Relaxed structures: W3MoSe7Te

One point defect at a time was put into W3MoSe7Te: Te-on-Se antisite (site 4 of 7); Te-on-Se antisite (site 6 of 7); W vacancy (site 3 of 3). The perfect cell has 24 atoms. Its lattice was held, and the atoms relaxed.

W3MoSe7Te (Pm), relaxed in r2SCAN+D3(BJ)-ATM:
{"group": "Pm", "cell": {"a": 5.766, "b": 3.334, "c": 13.406, "beta": 90.04}, "sites": [["Mo", "1a", 0.8286, 0, 0.7437], ["Se", "1a", 0.1661, 0, 0.6224], ["Se", "1a", 0.832, 0, 0.1301], ["Se", "1a", 0.8336, 0, 0.3769], ["Se", "1b", 0.333, 0.5, 0.3768], ["Se", "1b", 0.3336, 0.5, 0.1303], ["Se", "1b", 0.667, 0.5, 0.8671], ["Se", "1b", 0.668, 0.5, 0.6192], ["Te", "1a", 0.1661, 0, 0.8835], ["W", "1a", 0.1662, 0, 0.2533], ["W", "1b", 0.3391, 0.5, 0.743], ["W", "1b", 0.6667, 0.5, 0.2537]]}

A neutral Te-on-Se antisite (site 4 of 7) in W3MoSe7Te (Pm), 24-atom cell, relaxed in r2SCAN+D3(BJ):
24
Lattice="-5.7561 3.3278 0.0022 5.7561 3.3278 -0.0022 0.0053 -3.3278 -13.2595" pbc="T T T"
Te -0.952 -1.664 -11.706
Te -3.839 0 -11.711
Te -0.952 1.664 -11.706
Se 1.924 0 -11.489
Mo 0.982 -1.642 -9.829
W -1.922 0 -9.814
W 3.81 0 -9.823
Mo 0.982 1.642 -9.829
Se 1.923 0 -8.154
Se -0.952 1.669 -8.195
Se 4.804 1.658 -8.197
Se 1.916 3.328 -8.194
Se -1.916 0 -5.027
Se -4.797 1.665 -5.025
Se 0.96 1.663 -5.027
Se -1.917 3.328 -5.024
W -0.958 1.663 -3.371
W -3.838 3.328 -3.369
W 1.92 3.328 -3.377
W -0.958 4.993 -3.371
Se 0.964 1.668 -1.719
Se -1.917 3.328 -1.721
Se 3.835 3.328 -1.72
Se 0.964 4.987 -1.719

A neutral Te-on-Se antisite (site 4 of 7) in W3MoSe7Te (Pm), 24-atom cell, relaxed in rVV10:
24
Lattice="-5.8524 3.3839 0.0013 5.8524 3.3839 -0.0013 0.0034 -3.3839 -13.3782" pbc="T T T"
Te -0.969 -1.692 -11.831
Te -3.904 0 -11.836
Te -0.969 1.692 -11.831
Se 1.954 0 -11.611
Mo 0.997 -1.67 -9.92
W -1.956 0 -9.904
W 3.871 0 -9.913
Mo 0.997 1.67 -9.92
Se -0.969 1.698 -8.255
Se 4.883 1.686 -8.256
Se 1.945 3.384 -8.253
Se 1.952 0 -8.213
Se -1.949 0 -5.087
Se -4.877 1.693 -5.084
Se 0.976 1.691 -5.086
Se -1.95 3.384 -5.082
W -0.974 1.69 -3.397
W -3.903 3.384 -3.397
W 1.952 3.384 -3.404
W -0.974 5.078 -3.397
Se 0.98 1.697 -1.714
Se -1.949 3.384 -1.717
Se 3.898 3.384 -1.714
Se 0.98 5.071 -1.714

A neutral Te-on-Se antisite (site 4 of 7) in W3MoSe7Te (Pm), 24-atom cell, relaxed in r2SCAN+D3(BJ)-ATM:
24
Lattice="-5.7663 3.3338 0.0022 5.7663 3.3338 -0.0022 0.0052 -3.3338 -13.4063" pbc="T T T"
Te -0.954 -1.667 -11.817
Te -3.846 0 -11.822
Te -0.954 1.667 -11.817
Se 1.927 0 -11.597
Mo 0.983 -1.645 -9.94
W -1.925 0 -9.925
W 3.817 0 -9.933
Mo 0.983 1.645 -9.94
Se 1.926 0 -8.265
Se -0.954 1.672 -8.306
Se 4.812 1.662 -8.309
Se 1.92 3.334 -8.305
Se -1.92 0 -5.062
Se -4.805 1.668 -5.06
Se 0.961 1.666 -5.062
Se -1.921 3.334 -5.059
W -0.959 1.666 -3.407
W -3.844 3.334 -3.406
W 1.923 3.334 -3.412
W -0.959 5.002 -3.407
Se 0.965 1.671 -1.756
Se -1.92 3.334 -1.757
Se 3.842 3.334 -1.757
Se 0.965 4.997 -1.756

A neutral Te-on-Se antisite (site 6 of 7) in W3MoSe7Te (Pm), 24-atom cell, relaxed in r2SCAN+D3(BJ):
24
Lattice="-5.7561 3.3278 0.0022 5.7561 3.3278 -0.0022 0.0053 -3.3278 -13.2595" pbc="T T T"
Te -0.952 -1.669 -11.789
Te -0.952 1.669 -11.789
Se 1.929 0 -11.575
Se -3.834 0 -11.532
Mo 0.98 -1.643 -9.912
W -1.922 0 -9.904
W 3.81 0 -9.901
Mo 0.98 1.643 -9.912
Se -0.951 1.665 -8.281
Se 4.805 1.663 -8.283
Se 1.918 0 -8.237
Te 1.91 3.328 -8.025
Se -1.908 0 -4.981
Se -4.801 1.671 -4.982
Se 0.955 1.657 -4.984
Se -1.916 3.328 -4.987
W -0.957 1.666 -3.326
W -3.835 3.328 -3.331
W 1.918 3.328 -3.341
W -0.957 4.99 -3.326
Se 0.969 1.666 -1.677
Se -1.922 3.328 -1.677
Se 3.832 3.328 -1.684
Se 0.969 4.99 -1.677

A neutral Te-on-Se antisite (site 6 of 7) in W3MoSe7Te (Pm), 24-atom cell, relaxed in rVV10:
24
Lattice="-5.8524 3.3839 0.0013 5.8524 3.3839 -0.0013 0.0034 -3.3839 -13.3782" pbc="T T T"
Te -0.969 -1.697 -11.912
Te -0.969 1.697 -11.912
Se -3.899 0 -11.652
Se 1.961 0 -11.695
Mo 0.996 -1.67 -10.001
W -1.955 0 -9.993
W 3.872 0 -9.988
Mo 0.996 1.67 -10.001
Se 1.947 0 -8.293
Se -0.968 1.693 -8.338
Se 4.884 1.691 -8.339
Te 1.94 3.384 -8.081
Se -1.94 0 -5.043
Se -4.883 1.7 -5.044
Se 0.97 1.684 -5.045
Se -1.948 3.384 -5.05
W -0.974 1.694 -3.355
W -3.9 3.384 -3.361
W 1.949 3.384 -3.371
W -0.974 5.073 -3.355
Se 0.985 1.694 -1.675
Se -1.956 3.384 -1.676
Se 3.894 3.384 -1.683
Se 0.985 5.074 -1.675

A neutral Te-on-Se antisite (site 6 of 7) in W3MoSe7Te (Pm), 24-atom cell, relaxed in r2SCAN+D3(BJ)-ATM:
24
Lattice="-5.7663 3.3338 0.0022 5.7663 3.3338 -0.0022 0.0052 -3.3338 -13.4063" pbc="T T T"
Te -0.954 -1.672 -11.898
Te -0.954 1.672 -11.898
Se 1.932 0 -11.681
Se -3.841 0 -11.637
Mo 0.981 -1.646 -10.019
W -1.926 0 -10.012
W 3.817 0 -10.01
Mo 0.981 1.646 -10.019
Se -0.954 1.668 -8.39
Se 4.812 1.666 -8.392
Se 1.922 0 -8.345
Te 1.913 3.334 -8.13
Se -1.912 0 -5.02
Se -4.809 1.673 -5.021
Se 0.957 1.661 -5.023
Se -1.919 3.334 -5.025
W -0.959 1.669 -3.366
W -3.842 3.334 -3.37
W 1.922 3.334 -3.379
W -0.959 4.999 -3.366
Se 0.97 1.668 -1.718
Se -1.925 3.334 -1.717
Se 3.84 3.334 -1.723
Se 0.97 4.999 -1.718

A neutral W vacancy (site 3 of 3) in W3MoSe7Te (Pm), 24-atom cell, relaxed in r2SCAN+D3(BJ):
23
Lattice="-5.7561 3.3278 0.0022 5.7561 3.3278 -0.0022 0.0053 -3.3278 -13.2595" pbc="T T T"
Te -1.022 -1.668 -11.749
Te -1.022 1.668 -11.749
Se -3.894 0 -11.517
Se 1.85 0 -11.528
Mo 0.925 -1.665 -9.87
W -2.008 0 -9.856
W 3.735 0 -9.863
Mo 0.925 1.665 -9.87
Se 1.845 0 -8.191
Se -1.016 1.671 -8.246
Se 4.74 1.656 -8.248
Se 1.852 3.328 -8.199
Se -1.477 0 -5.214
Se -4.586 1.572 -4.867
Se 1.17 1.756 -4.869
Se -1.772 3.328 -4.94
W -3.808 3.328 -3.408
W -0.867 1.544 -3.316
W -0.867 5.112 -3.316
Se 3.531 3.328 -1.965
Se -1.852 3.328 -1.759
Se 0.882 1.469 -1.604
Se 0.882 5.186 -1.604

A neutral W vacancy (site 3 of 3) in W3MoSe7Te (Pm), 24-atom cell, relaxed in rVV10:
23
Lattice="-5.8524 3.3839 0.0013 5.8524 3.3839 -0.0013 0.0034 -3.3839 -13.3782" pbc="T T T"
Te -1.037 -1.696 -11.871
Te -1.037 1.696 -11.871
Se -3.956 0 -11.634
Se 1.883 0 -11.644
Mo 0.943 -1.693 -9.957
Mo 0.943 1.693 -9.957
W -2.038 0 -9.941
W 3.799 0 -9.949
Se -1.03 1.7 -8.301
Se 4.822 1.684 -8.303
Se 1.885 3.384 -8.254
Se 1.878 0 -8.245
Se -1.509 0 -5.281
Se -1.814 3.384 -4.996
Se -4.665 1.592 -4.936
Se 1.187 1.792 -4.937
W -3.89 3.384 -3.442
W -0.88 1.567 -3.346
W -0.88 5.201 -3.346
Se 3.584 3.384 -1.962
Se -1.897 3.384 -1.769
Se 0.9 1.512 -1.601
Se 0.9 5.256 -1.601

A neutral W vacancy (site 3 of 3) in W3MoSe7Te (Pm), 24-atom cell, relaxed in r2SCAN+D3(BJ)-ATM:
23
Lattice="-5.7663 3.3338 0.0022 5.7663 3.3338 -0.0022 0.0052 -3.3338 -13.4063" pbc="T T T"
Te -1.028 -1.671 -11.857
Te -1.028 1.671 -11.857
Se -3.906 0 -11.624
Se 1.849 0 -11.634
Mo 0.921 -1.667 -9.979
W -2.017 0 -9.965
W 3.738 0 -9.972
Mo 0.921 1.667 -9.979
Se -1.023 1.673 -8.355
Se 4.743 1.66 -8.357
Se 1.844 0 -8.302
Se 1.85 3.334 -8.308
Se -1.468 0 -5.256
Se -1.769 3.334 -4.977
Se -4.589 1.577 -4.903
Se 1.177 1.757 -4.905
W -0.863 1.546 -3.355
W -3.808 3.334 -3.445
W -0.863 5.121 -3.355
Se 3.539 3.334 -2.013
Se -1.847 3.334 -1.797
Se 0.884 1.463 -1.639
Se 0.884 5.205 -1.639
